Relaxed structures: ZrRh5P

One point defect at a time was put into ZrRh5P: Rh vacancy (12-fold site); H interstitial. The perfect cell has 28 atoms. Its lattice was held, and the atoms relaxed.

ZrRh5P (P4/mmm), relaxed in r2SCAN (our DFT code):
{"group": "P4/mmm", "cell": {"a": 3.907, "c": 6.739}, "sites": [["P", "1d", 0.5, 0.5, 0.5], ["Rh", "1c", 0.5, 0.5, 0], ["Rh", "4i", 0, 0.5, 0.2983], ["Zr", "1a", 0, 0, 0]]}

ZrRh5P (P4/mmm), relaxed in PBEsol (our DFT code):
{"group": "P4/mmm", "cell": {"a": 3.89, "c": 6.684}, "sites": [["P", "1d", 0.5, 0.5, 0.5], ["Rh", "1c", 0.5, 0.5, 0], ["Rh", "4i", 0, 0.5, 0.2978], ["Zr", "1a", 0, 0, 0]]}

ZrRh5P (P4/mmm), relaxed in SG4 (VASP):
{"group": "P4/mmm", "cell": {"a": 3.889, "c": 6.68}, "sites": [["P", "1d", 0.5, 0.5, 0.5], ["Rh", "1c", 0.5, 0.5, 0], ["Rh", "4i", 0, 0.5, 0.298], ["Zr", "1a", 0, 0, 0]]}

ZrRh5P (P4/mmm), relaxed in r2SCAN+SOC (our DFT code):
{"group": "P4/mmm", "cell": {"a": 3.907, "c": 6.739}, "sites": [["P", "1d", 0.5, 0.5, 0.5], ["Rh", "1c", 0.5, 0.5, 0], ["Rh", "4i", 0, 0.5, 0.2982], ["Zr", "1a", 0, 0, 0]]}

A neutral Rh vacancy (12-fold site) in ZrRh5P (P4/mmm), 28-atom cell, relaxed in r2SCAN (our DFT code):
{"group": "I4/mmm", "cell": {"a": 7.814, "c": 13.478}, "sites": [["P", "4d", 0, 0.5, 0.25], ["P", "4e", 0, 0, 0.2526], ["Rh", "2a", 0, 0, 0], ["Rh", "4c", 0, 0.5, 0], ["Rh", "16n", 0, 0.2489, 0.1473], ["Rh", "16n", 0, 0.2526, 0.3497], ["Zr", "8h", 0.2469, 0.2469, 0.5]]}

A neutral Rh vacancy (12-fold site) in ZrRh5P (P4/mmm), 28-atom cell, relaxed in PBEsol (our DFT code):
{"group": "I4/mmm", "cell": {"a": 7.779, "c": 13.367}, "sites": [["P", "4d", 0, 0.5, 0.25], ["P", "4e", 0, 0, 0.2479], ["Rh", "2b", 0, 0, 0.5], ["Rh", "4c", 0, 0.5, 0], ["Rh", "16n", 0, 0.2488, 0.3532], ["Rh", "16n", 0, 0.2525, 0.1504], ["Zr", "8h", 0.2463, 0.2463, 0]]}

A neutral Rh vacancy (12-fold site) in ZrRh5P (P4/mmm), 28-atom cell, relaxed in SG4 (VASP):
{"group": "I4/mmm", "cell": {"a": 7.779, "c": 13.36}, "sites": [["P", "4d", 0, 0.5, 0.25], ["P", "4e", 0, 0, 0.2484], ["Rh", "2b", 0, 0, 0.5], ["Rh", "4c", 0, 0.5, 0], ["Rh", "16n", 0, 0.2488, 0.3533], ["Rh", "16n", 0, 0.2525, 0.1508], ["Zr", "8h", 0.2457, 0.2457, 0]]}

A neutral Rh vacancy (12-fold site) in ZrRh5P (P4/mmm), 28-atom cell, relaxed in r2SCAN+SOC (our DFT code):
{"group": "I4/mmm", "cell": {"a": 7.815, "c": 13.479}, "sites": [["P", "4d", 0, 0.5, 0.25], ["P", "4e", 0, 0, 0.2525], ["Rh", "2a", 0, 0, 0], ["Rh", "4c", 0, 0.5, 0], ["Rh", "16n", 0, 0.2488, 0.1472], ["Rh", "16n", 0, 0.2525, 0.3497], ["Zr", "8h", 0.2467, 0.2467, 0.5]]}

A neutral H interstitial in ZrRh5P (P4/mmm), 28-atom cell, relaxed in r2SCAN (our DFT code):
{"group": "I4mm", "cell": {"a": 7.814, "c": 13.478}, "sites": [["H", "2a", 0, 0, 0.3499], ["P", "8c", 0.2491, 0.2491, 0.7551], ["Rh", "8c", 0.2498, 0.2498, 0.0053], ["Rh", "8d", 0, 0.2495, 0.356], ["Rh", "8d", 0, 0.25, 0.1537], ["Rh", "8d", 0, 0.2508, 0.6547], ["Rh", "8d", 0, 0.2512, 0.8561], ["Zr", "2a", 0, 0, 0.0049], ["Zr", "2a", 0, 0, 0.5109], ["Zr", "4b", 0, 0.5, 0.0058]]}

A neutral H interstitial in ZrRh5P (P4/mmm), 28-atom cell, relaxed in PBEsol (our DFT code):
{"group": "I4mm", "cell": {"a": 7.779, "c": 13.367}, "sites": [["H", "2a", 0, 0, 0.348], ["P", "8c", 0.2492, 0.2492, 0.7551], ["Rh", "8c", 0.2498, 0.2498, 0.0053], ["Rh", "8d", 0, 0.2498, 0.3564], ["Rh", "8d", 0, 0.25, 0.1535], ["Rh", "8d", 0, 0.2508, 0.6545], ["Rh", "8d", 0, 0.2511, 0.8564], ["Zr", "2a", 0, 0, 0.005], ["Zr", "2a", 0, 0, 0.5105], ["Zr", "4b", 0, 0.5, 0.006]]}

A neutral H interstitial in ZrRh5P (P4/mmm), 28-atom cell, relaxed in SG4 (VASP):
{"group": "I4mm", "cell": {"a": 7.779, "c": 13.36}, "sites": [["H", "2a", 0, 0, 0.3474], ["P", "8c", 0.2492, 0.2492, 0.7551], ["Rh", "8c", 0.2498, 0.2498, 0.0054], ["Rh", "8d", 0, 0.2498, 0.3563], ["Rh", "8d", 0, 0.25, 0.1537], ["Rh", "8d", 0, 0.2508, 0.6546], ["Rh", "8d", 0, 0.2511, 0.8563], ["Zr", "2a", 0, 0, 0.005], ["Zr", "2a", 0, 0, 0.5103], ["Zr", "4b", 0, 0.5, 0.006]]}

A neutral H interstitial in ZrRh5P (P4/mmm), 28-atom cell, relaxed in r2SCAN+SOC (our DFT code):
{"group": "I4mm", "cell": {"a": 7.815, "c": 13.479}, "sites": [["H", "2a", 0, 0, 0.3499], ["P", "8c", 0.2491, 0.2491, 0.7551], ["Rh", "8c", 0.2498, 0.2498, 0.0053], ["Rh", "8d", 0, 0.2495, 0.356], ["Rh", "8d", 0, 0.25, 0.1536], ["Rh", "8d", 0, 0.2508, 0.6546], ["Rh", "8d", 0, 0.2512, 0.8561], ["Zr", "2a", 0, 0, 0.0048], ["Zr", "2a", 0, 0, 0.5109], ["Zr", "4b", 0, 0.5, 0.0058]]}
